Relaxed structures: ZrTiNb2N4

Films of ZrTiNb2N4 with (11-20) faces were cut to different thicknesses. Each has the bulk's composition, and bare surfaces. The in-plane lattice was held at the bulk's, and all atoms relaxed.

ZrTiNb2N4 (P3m1), relaxed in PBEsol:
{"group": "P3m1", "cell": {"a": 2.997, "c": 10.781}, "sites": [["N", "1b", "1/3", "2/3", 0.2538], ["N", "1b", "1/3", "2/3", 0.5033], ["N", "1b", "1/3", "2/3", 0.753], ["N", "1b", "1/3", "2/3", 0.989], ["Nb", "1a", 0, 0, 0.3757], ["Nb", "1c", "2/3", "1/3", 0.6309], ["Ti", "1a", 0, 0, 0.8766], ["Zr", "1c", "2/3", "1/3", 0.1176]]}

ZrTiNb2N4 (P3m1), relaxed in r2SCAN+D3(BJ)-ATM:
{"group": "P3m1", "cell": {"a": 3.007, "c": 10.865}, "sites": [["N", "1b", "1/3", "2/3", 0.2531], ["N", "1b", "1/3", "2/3", 0.5032], ["N", "1b", "1/3", "2/3", 0.7536], ["N", "1b", "1/3", "2/3", 0.9889], ["Nb", "1a", 0, 0, 0.3754], ["Nb", "1c", "2/3", "1/3", 0.6312], ["Ti", "1a", 0, 0, 0.8774], ["Zr", "1c", "2/3", "1/3", 0.1172]]}

The (11-20) surface of ZrTiNb2N4 (P3m1), 4.5 Å film, relaxed in r2SCAN:
24
Lattice="10.8865 0 0 0 5.2197 0 0 0 15.9967" pbc="T T F"
Zr 9.511 1.15 6.476
N 8.119 2.642 6.547
Nb 4.094 1.138 6.646
N 0.078 2.61 6.567
N 2.716 2.592 6.616
N 5.419 2.621 6.563
Nb 6.721 4.086 6.624
Ti 1.455 3.998 6.677
N 0.052 0.032 7.998
N 2.679 0.009 7.998
N 5.426 0.01 7.998
N 8.152 0.018 7.998
Nb 6.795 1.622 7.998
Ti 1.352 1.655 7.998
Nb 4.054 3.618 7.998
Zr 9.572 3.561 7.998
Ti 1.455 3.998 9.319
Nb 4.094 1.138 9.351
N 0.078 2.61 9.43
N 2.716 2.592 9.381
N 5.419 2.621 9.433
N 8.119 2.642 9.45
Nb 6.721 4.086 9.372
Zr 9.511 1.15 9.52

The (11-20) surface of ZrTiNb2N4 (P3m1), 4.5 Å film, relaxed in PBEsol:
24
Lattice="10.7812 0 0 0 5.1904 0 0 0 15.9967" pbc="T T F"
Zr 9.432 1.112 6.488
N 0.081 2.588 6.569
N 2.69 2.597 6.617
N 5.368 2.609 6.567
N 8.036 2.605 6.552
Nb 6.677 4.073 6.634
Nb 4.038 1.135 6.656
Ti 1.421 4.002 6.685
N 0.052 0.028 7.998
N 2.649 0.011 7.998
N 5.375 0.012 7.998
N 8.073 0.013 7.998
Ti 1.335 1.648 7.998
Nb 6.733 1.614 7.998
Zr 9.481 3.532 7.998
Nb 4.015 3.604 7.998
Nb 4.038 1.135 9.34
Ti 1.421 4.002 9.312
N 0.081 2.588 9.428
N 2.69 2.597 9.38
N 5.368 2.609 9.43
N 8.036 2.605 9.445
Nb 6.677 4.073 9.363
Zr 9.432 1.112 9.508

The (11-20) surface of ZrTiNb2N4 (P3m1), 4.5 Å film, relaxed in r2SCAN+D3(BJ)-ATM:
24
Lattice="10.8651 0 0 0 5.2088 0 0 0 15.9967" pbc="T T F"
Zr 9.495 1.142 6.476
N 8.103 2.636 6.546
Nb 4.085 1.131 6.644
N 0.078 2.605 6.565
N 2.709 2.587 6.616
N 5.409 2.615 6.566
Nb 6.707 4.081 6.622
Ti 1.451 3.996 6.676
N 0.052 0.031 7.998
N 2.675 0.012 7.998
N 5.416 0.011 7.998
N 8.134 0.015 7.998
Nb 6.782 1.622 7.998
Ti 1.35 1.653 7.998
Nb 4.046 3.608 7.998
Zr 9.554 3.551 7.998
Ti 1.451 3.996 9.32
Nb 4.085 1.131 9.353
N 0.078 2.605 9.431
N 2.709 2.587 9.381
N 5.409 2.615 9.431
Nb 6.707 4.081 9.375
Zr 9.495 1.142 9.521
N 8.103 2.636 9.451

The (11-20) surface of ZrTiNb2N4 (P3m1), 6.0 Å film, relaxed in r2SCAN:
32
Lattice="10.8865 0 0 0 5.2197 0 0 0 17.495" pbc="T T F"
Zr 9.567 1.154 6.409
N 8.119 2.634 6.532
Nb 4.075 1.124 6.641
N 0.076 2.623 6.574
N 5.417 2.615 6.61
Nb 6.74 4.094 6.626
N 2.714 2.594 6.656
Ti 1.403 4.034 6.716
N 0.065 0.009 7.834
N 2.712 0.016 7.911
N 8.126 5.214 7.882
N 5.416 0.012 7.981
Ti 1.365 1.669 7.959
Nb 6.8 1.657 7.97
Zr 9.565 3.521 7.996
Nb 4.046 3.569 7.991
Zr 9.565 0.911 9.499
Nb 4.046 0.959 9.504
N 5.416 2.622 9.514
Ti 1.365 4.279 9.536
Nb 6.8 4.267 9.525
N 2.712 2.626 9.584
N 8.126 2.604 9.613
N 0.065 2.619 9.661
Ti 1.403 1.425 10.78
N 2.714 5.203 10.839
N 0.076 0.013 10.921
N 5.417 0.005 10.885
Nb 6.74 1.484 10.869
Nb 4.075 3.734 10.854
N 8.119 0.024 10.963
Zr 9.567 3.764 11.087

The (11-20) surface of ZrTiNb2N4 (P3m1), 6.0 Å film, relaxed in PBEsol:
32
Lattice="10.7812 0 0 0 5.1904 0 0 0 17.495" pbc="T T F"
Zr 9.473 1.114 6.416
N 8.044 2.6 6.535
N 0.076 2.596 6.583
N 2.682 2.588 6.649
N 5.366 2.603 6.595
Nb 6.699 4.088 6.641
Nb 4.019 1.117 6.658
Ti 1.383 4.03 6.718
N 0.067 0.008 7.866
N 2.684 0.018 7.938
N 8.046 5.186 7.909
N 5.365 0.016 7.988
Ti 1.349 1.654 7.968
Nb 6.736 1.656 7.973
Zr 9.472 3.506 7.988
Nb 4.007 3.553 7.986
Zr 9.472 0.911 9.507
Nb 4.007 0.958 9.509
N 5.365 2.612 9.507
Ti 1.349 4.249 9.527
Nb 6.736 4.252 9.522
N 0.067 2.603 9.629
N 2.684 2.613 9.557
N 8.046 2.591 9.586
Ti 1.383 1.434 10.777
Nb 4.019 3.712 10.837
N 2.682 5.183 10.846
N 0.076 0.001 10.912
N 5.366 0.008 10.9
Nb 6.699 1.493 10.854
N 8.044 0.005 10.96
Zr 9.473 3.709 11.079

The (11-20) surface of ZrTiNb2N4 (P3m1), 6.0 Å film, relaxed in r2SCAN+D3(BJ)-ATM:
32
Lattice="10.8651 0 0 0 5.2088 0 0 0 17.495" pbc="T T F"
Zr 9.549 1.148 6.409
N 8.103 2.628 6.532
Nb 4.066 1.117 6.641
N 0.076 2.618 6.575
N 5.406 2.609 6.61
Nb 6.725 4.09 6.626
N 2.708 2.588 6.656
Ti 1.401 4.03 6.716
N 0.066 0.009 7.838
N 2.705 0.016 7.916
N 8.111 5.203 7.886
N 5.406 0.012 7.983
Ti 1.362 1.668 7.963
Nb 6.787 1.656 7.972
Zr 9.547 3.513 7.997
Nb 4.038 3.559 7.992
Zr 9.547 0.908 9.498
Nb 4.038 0.954 9.503
N 5.406 2.616 9.512
Ti 1.362 4.272 9.533
Nb 6.787 4.26 9.523
N 2.705 2.62 9.579
N 8.111 2.599 9.609
N 0.066 2.614 9.657
Ti 1.401 1.425 10.779
N 2.708 5.192 10.839
N 0.076 0.013 10.92
N 5.406 0.005 10.885
Nb 6.725 1.485 10.869
Nb 4.066 3.722 10.854
N 8.103 0.024 10.963
Zr 9.549 3.752 11.086

The (11-20) surface of ZrTiNb2N4 (P3m1), 7.5 Å film, relaxed in r2SCAN:
40
Lattice="10.8865 0 0 0 5.2197 0 0 0 18.9934" pbc="T T F"
Zr 9.561 1.159 6.394
N 0.09 2.625 6.53
N 8.095 2.642 6.5
Nb 4.093 1.101 6.646
N 5.414 2.606 6.632
Nb 6.697 4.108 6.605
N 2.734 2.577 6.651
Ti 1.442 4.034 6.699
N 0.063 0.021 7.797
N 8.124 0 7.881
Zr 9.568 3.515 7.933
N 2.696 0.005 7.975
N 5.424 0.007 8.026
Ti 1.339 1.715 7.978
Nb 6.814 1.67 7.984
Nb 4.043 3.549 8.015
Nb 4.027 0.897 9.497
Zr 9.59 0.888 9.497
N 0.092 2.596 9.497
N 2.686 2.626 9.497
N 5.42 2.624 9.497
N 8.142 2.601 9.497
Ti 1.359 4.278 9.497
Nb 6.807 4.338 9.497
N 2.696 0.005 11.018
N 5.424 0.007 10.967
Ti 1.339 1.715 11.015
Nb 6.814 1.67 11.009
Nb 4.043 3.549 10.979
N 8.124 0 11.112
Zr 9.568 3.515 11.061
N 0.063 0.021 11.196
Nb 4.093 1.101 12.347
N 2.734 2.577 12.342
Ti 1.442 4.034 12.294
N 5.414 2.606 12.361
Nb 6.697 4.108 12.388
N 0.09 2.625 12.463
N 8.095 2.642 12.494
Zr 9.561 1.159 12.6

The (11-20) surface of ZrTiNb2N4 (P3m1), 7.5 Å film, relaxed in PBEsol:
40
Lattice="10.7812 0 0 0 5.1904 0 0 0 18.9934" pbc="T T F"
Zr 9.462 1.116 6.402
N 0.088 2.593 6.541
N 8.019 2.599 6.523
N 5.364 2.597 6.614
Nb 6.667 4.099 6.618
Nb 4.03 1.097 6.66
N 2.7 2.579 6.664
Ti 1.412 4.031 6.709
N 0.067 0.012 7.849
Zr 9.479 3.495 7.937
N 8.048 5.189 7.906
N 2.671 0.014 7.989
N 5.373 0.011 8.028
Ti 1.327 1.69 7.992
Nb 6.743 1.665 7.992
Nb 4.008 3.54 8.016
Nb 3.99 0.916 9.497
Zr 9.495 0.877 9.497
N 0.091 2.584 9.497
N 2.67 2.627 9.497
N 5.368 2.615 9.497
N 8.051 2.581 9.497
Ti 1.344 4.267 9.497
Nb 6.743 4.309 9.497
N 2.671 0.014 11.005
N 5.373 0.011 10.965
Ti 1.327 1.69 11.001
Nb 6.743 1.665 11.001
Nb 4.008 3.54 10.977
N 0.067 0.012 11.144
Zr 9.479 3.495 11.057
N 8.048 5.189 11.088
Nb 4.03 1.097 12.333
N 2.7 2.579 12.33
Ti 1.412 4.031 12.285
N 5.364 2.597 12.379
Nb 6.667 4.099 12.376
N 0.088 2.593 12.452
N 8.019 2.599 12.47
Zr 9.462 1.116 12.591

The (11-20) surface of ZrTiNb2N4 (P3m1), 7.5 Å film, relaxed in r2SCAN+D3(BJ)-ATM:
40
Lattice="10.8651 0 0 0 5.2088 0 0 0 18.9934" pbc="T T F"
Zr 9.541 1.153 6.397
N 0.09 2.619 6.533
N 8.079 2.637 6.503
Nb 4.085 1.095 6.649
N 5.403 2.6 6.634
Nb 6.683 4.103 6.607
N 2.728 2.572 6.654
Ti 1.44 4.029 6.703
N 0.064 0.021 7.804
N 8.109 0 7.885
Zr 9.55 3.506 7.936
N 2.689 0.005 7.98
N 5.414 0.006 8.029
Ti 1.336 1.712 7.983
Nb 6.801 1.668 7.988
Nb 4.035 3.54 8.018
Nb 4.018 0.895 9.497
Zr 9.571 0.884 9.497
N 0.092 2.592 9.497
N 2.679 2.62 9.497
N 5.41 2.618 9.497
N 8.126 2.596 9.497
Ti 1.354 4.274 9.497
Nb 6.794 4.329 9.497
N 2.689 0.005 11.014
N 5.414 0.006 10.964
Ti 1.336 1.712 11.01
Nb 6.801 1.668 11.006
Nb 4.035 3.54 10.976
N 8.109 0 11.109
Zr 9.55 3.506 11.057
N 0.064 0.021 11.189
Nb 4.085 1.095 12.344
N 2.728 2.572 12.34
Ti 1.44 4.029 12.29
N 5.403 2.6 12.359
Nb 6.683 4.103 12.387
N 0.09 2.619 12.46
N 8.079 2.637 12.491
Zr 9.541 1.153 12.597
